Relaxed structures: V3Al

In V3Al, every V atom was replaced by Ti or Hf. Each began in the structure of V3Al, and the atoms and the lattice relaxed within its symmetry.

V3Al (Pm-3n), relaxed in r2SCAN (our DFT code):
{"group": "Pm-3n", "cell": {"a": 4.783}, "sites": [["Al", "2a", 0, 0, 0], ["V", "6c", 0, 0.5, 0.25]]}

V3Al (Pm-3n), relaxed in LDA (GPAW):
{"group": "Pm-3n", "cell": {"a": 4.71}, "sites": [["Al", "2a", 0, 0, 0], ["V", "6c", 0, 0.5, 0.25]]}

V3Al (Pm-3n), relaxed in r2SCAN+SOC (our DFT code):
{"group": "Pm-3n", "cell": {"a": 4.782}, "sites": [["Al", "2a", 0, 0, 0], ["V", "6c", 0, 0.5, 0.25]]}

V3Al (Pm-3n), relaxed in HSE06 (our DFT code):
{"group": "Pm-3n", "cell": {"a": 4.754}, "sites": [["Al", "2a", 0, 0, 0], ["V", "6c", 0, 0.5, 0.25]]}

V3Al (Pm-3n), relaxed in HISS (our DFT code):
{"group": "Pm-3n", "cell": {"a": 4.738}, "sites": [["Al", "2a", 0, 0, 0], ["V", "6c", 0, 0.5, 0.25]]}

Ti3Al (Pm-3n), relaxed in r2SCAN+SOC (our DFT code):
{"group": "Pm-3n", "cell": {"a": 5.108}, "sites": [["Al", "2a", 0, 0, 0], ["Ti", "6c", 0, 0.5, 0.25]]}

Ti3Al (Pm-3n), relaxed in HISS (our DFT code):
{"group": "Pm-3n", "cell": {"a": 5.113}, "sites": [["Al", "2a", 0, 0, 0], ["Ti", "6c", 0, 0.5, 0.25]]}

Hf3Al (Pm-3n), relaxed in r2SCAN+SOC (our DFT code):
{"group": "Pm-3n", "cell": {"a": 5.466}, "sites": [["Al", "2a", 0, 0, 0], ["Hf", "6c", 0, 0.5, 0.25]]}

Hf3Al (Pm-3n), relaxed in HISS (our DFT code):
{"group": "Pm-3n", "cell": {"a": 5.507}, "sites": [["Al", "2a", 0, 0, 0], ["Hf", "6c", 0, 0.5, 0.25]]}

Ti3Al (Pm-3n), held on the lattice of V3Al, relaxed in r2SCAN (our DFT code):
{"group": "Pm-3n", "cell": {"a": 4.783}, "sites": [["Al", "2a", 0, 0, 0], ["Ti", "6c", 0, 0.5, 0.25]]}

Ti3Al (Pm-3n), held on the lattice of V3Al, relaxed in PBEsol (our DFT code):
{"group": "Pm-3n", "cell": {"a": 4.752}, "sites": [["Al", "2a", 0, 0, 0], ["Ti", "6c", 0, 0.5, 0.25]]}

Ti3Al (Pm-3n), held on the lattice of V3Al, relaxed in LDA (GPAW):
{"group": "Pm-3n", "cell": {"a": 4.71}, "sites": [["Al", "2a", 0, 0, 0], ["Ti", "6c", 0, 0.5, 0.25]]}

Ti3Al (Pm-3n), held on the lattice of V3Al, relaxed in r2SCAN+SOC (our DFT code):
{"group": "Pm-3n", "cell": {"a": 4.782}, "sites": [["Al", "2a", 0, 0, 0], ["Ti", "6c", 0, 0.5, 0.25]]}

Ti3Al (Pm-3n), held on the lattice of V3Al, relaxed in HSE06 (our DFT code):
{"group": "Pm-3n", "cell": {"a": 4.754}, "sites": [["Al", "2a", 0, 0, 0], ["Ti", "6c", 0, 0.5, 0.25]]}

Ti3Al (Pm-3n), held on the lattice of V3Al, relaxed in HISS (our DFT code):
{"group": "Pm-3n", "cell": {"a": 4.738}, "sites": [["Al", "2a", 0, 0, 0], ["Ti", "6c", 0, 0.5, 0.25]]}
